Relaxed structures: Ta4Cu3

One point defect at a time was put into Ta4Cu3: Cu vacancy; Ta vacancy (14-fold site); Cu-on-Ta antisite (14-fold site). The perfect cell has 28 atoms. Its lattice was held, and the atoms relaxed.

A neutral Cu vacancy in Ta4Cu3 (P6/mmm), 28-atom cell, relaxed in r2SCAN (VASP) (doubtful: the result may have an error that comes from the set-up or the analysis):
{"group": "Fmmm", "cell": {"a": 9.859, "b": 10.107, "c": 17.076}, "sites": [["Cu", "4b", 0, 0, 0.5], ["Cu", "8d", 0.25, 0, 0.25], ["Cu", "16n", 0.1228, 0, 0.1225], ["Cu", "16n", 0.1263, 0, 0.3751], ["Ta", "16j", 0.25, 0.25, 0.1666], ["Ta", "16m", 0, 0.1285, 0.2496], ["Ta", "16m", 0, 0.2453, 0.4162], ["Ta", "16o", 0.2453, 0.1297, 0]]}

A neutral Cu vacancy in Ta4Cu3 (P6/mmm), 28-atom cell, relaxed in PBEsol (VASP) (doubtful: the result may have an error that comes from the set-up or the analysis):
{"group": "Fmmm", "cell": {"a": 9.785, "b": 10.071, "c": 16.948}, "sites": [["Cu", "4b", 0, 0, 0.5], ["Cu", "8d", 0.25, 0, 0.25], ["Cu", "16n", 0.1226, 0, 0.1221], ["Cu", "16n", 0.1262, 0, 0.3751], ["Ta", "16j", 0.25, 0.25, 0.1666], ["Ta", "16m", 0, 0.1282, 0.2495], ["Ta", "16m", 0, 0.2457, 0.4161], ["Ta", "16o", 0.2458, 0.1294, 0]]}

A neutral Ta vacancy (14-fold site) in Ta4Cu3 (P6/mmm), 28-atom cell, relaxed in r2SCAN (VASP):
{"group": "Fmm2", "cell": {"a": 9.859, "b": 17.076, "c": 10.107}, "sites": [["Cu", "8c", 0, 0.2499, 0.7545], ["Cu", "8d", 0.2489, 0, 0.2529], ["Cu", "16e", 0.1237, 0.1235, 0.248], ["Cu", "16e", 0.1238, 0.1232, 0.7612], ["Ta", "4a", 0, 0, 0.0073], ["Ta", "4a", 0, 0, 0.3704], ["Ta", "4a", 0, 0, 0.6389], ["Ta", "8b", 0.25, 0.25, 0.1255], ["Ta", "8b", 0.25, 0.25, 0.3833], ["Ta", "8c", 0, 0.1658, 0.5044], ["Ta", "8c", 0, 0.1687, 0.0047], ["Ta", "16e", 0.2417, 0.0828, 0.5044]]}

A neutral Ta vacancy (14-fold site) in Ta4Cu3 (P6/mmm), 28-atom cell, relaxed in PBEsol (VASP):
{"group": "Fmm2", "cell": {"a": 9.785, "b": 16.948, "c": 10.071}, "sites": [["Cu", "8c", 0, 0.2499, 0.7544], ["Cu", "8d", 0.2483, 0, 0.2521], ["Cu", "16e", 0.1238, 0.1235, 0.248], ["Cu", "16e", 0.124, 0.1233, 0.761], ["Ta", "4a", 0, 0, 0.0111], ["Ta", "4a", 0, 0, 0.3708], ["Ta", "4a", 0, 0, 0.6387], ["Ta", "8b", 0.25, 0.25, 0.1255], ["Ta", "8b", 0.25, 0.25, 0.383], ["Ta", "8c", 0, 0.1661, 0.5042], ["Ta", "8c", 0, 0.1687, 0.0049], ["Ta", "16e", 0.2416, 0.0829, 0.5043]]}

A neutral Cu-on-Ta antisite (14-fold site) in Ta4Cu3 (P6/mmm), 28-atom cell, relaxed in r2SCAN (VASP):
{"group": "Fmm2", "cell": {"a": 9.859, "b": 17.076, "c": 10.107}, "sites": [["Cu", "4a", 0, 0, 0.8753], ["Cu", "8c", 0, 0.2499, 0.2488], ["Cu", "8d", 0.2486, 0, 0.7515], ["Cu", "16e", 0.1244, 0.1241, 0.752], ["Cu", "16e", 0.1247, 0.1247, 0.2481], ["Ta", "4a", 0, 0, 0.1221], ["Ta", "4a", 0, 0, 0.3804], ["Ta", "4a", 0, 0, 0.6242], ["Ta", "8b", 0.25, 0.25, 0.1236], ["Ta", "8b", 0.25, 0.25, 0.381], ["Ta", "8c", 0, 0.166, 0.9963], ["Ta", "8c", 0, 0.1666, 0.4986], ["Ta", "16e", 0.2495, 0.0832, 0.4995]]}

A neutral Cu-on-Ta antisite (14-fold site) in Ta4Cu3 (P6/mmm), 28-atom cell, relaxed in PBEsol (VASP):
{"group": "Fmm2", "cell": {"a": 9.785, "b": 16.948, "c": 10.071}, "sites": [["Cu", "4a", 0, 0, 0.874], ["Cu", "8c", 0, 0.25, 0.7489], ["Cu", "8d", 0.2486, 0, 0.7518], ["Cu", "16e", 0.1243, 0.1241, 0.752], ["Cu", "16e", 0.1248, 0.1247, 0.2484], ["Ta", "4a", 0, 0, 0.1207], ["Ta", "4a", 0, 0, 0.3787], ["Ta", "4a", 0, 0, 0.6232], ["Ta", "8b", 0.25, 0.25, 0.1231], ["Ta", "8b", 0.25, 0.25, 0.3801], ["Ta", "8c", 0, 0.1659, 0.9973], ["Ta", "8c", 0, 0.1666, 0.4989], ["Ta", "16e", 0.2499, 0.083, 0.5004]]}
